Crystal record: Sn6AlGaN2 (Amm2)

Sn6AlGaN2 was built from Zr3AlN (Cmcm) by replacing 50% of the Al by Ga in an ordered pattern, then replacing Zr by Sn.

r2SCAN: meta-GGA DFT (VASP), gave the structure
PBEsol: plane-wave DFT (Quantum ESPRESSO), relaxed for itself
SevenNet-0: machine-learned potential, relaxed for itself

Computing times, on virtual CPUs of a shared Intel Xeon server
Method | k-points | One run
r2SCAN (VASP) | 11×11×4 | not given
PBEsol (Quantum ESPRESSO) | 11×11×4 | 8.7 min on 16 CPUs
MS1 (VASP) | 11×11×4 | not given
SevenNet-0 | n/a | under 1 s on 1 CPU
One run is the wall time to compute the 10-atom cell from scratch, at fixed geometry with those k-points, plus any analysis of its bands, orbitals and charges, which differs between methods.

A machine-learned potential finds that this structure, once disturbed, distorts and gains at least 89 meV per atom. The density of states is a broadened average over interpolated bands, and can be 20% or more from the value at the Fermi level itself.

Formation energy (eV/atom): r2SCAN gives 0.438, PBEsol gives 0.253, SevenNet-0 gives 0.308
Volume per atom (Å³): r2SCAN gives 20.52, PBEsol gives 20.04, SevenNet-0 gives 21.15
Density of states at E_F (states/eV per atom): r2SCAN gives 0.36, PBEsol gives 0.37

It has no band gap in r2SCAN. With 14×14×5 k-points in place of 11×11×4, r2SCAN gives a density of states at E_F of 0.41 states/eV per atom.

At 0 K, SevenNet-0 finds it unstable, with imaginary vibration at the zone centre (down to 219i cm⁻¹). In r2SCAN it is unstable against its elements.

The crystal is orthorhombic (Amm2). Its primitive cell in JSON:
{"lattice_angstrom": [[1.6252, -6.3558, 0.0], [1.6252, 6.3558, 0.0], [0.0, 0.0, 9.934]], "species": ["N", "N", "Ga", "Al", "Sn", "Sn", "Sn", "Sn", "Sn", "Sn"], "fractional": [[0.9996, 0.0004, 0.9945], [0.9996, 0.0004, 0.5055], [0.2658, 0.7342, 0.25], [0.7388, 0.2612, 0.75], [0.9641, 0.0359, 0.25], [0.0416, 0.9584, 0.75], [0.6289, 0.3711, 0.04], [0.3664, 0.6336, 0.9581], [0.3664, 0.6336, 0.5419], [0.6289, 0.3711, 0.46]]}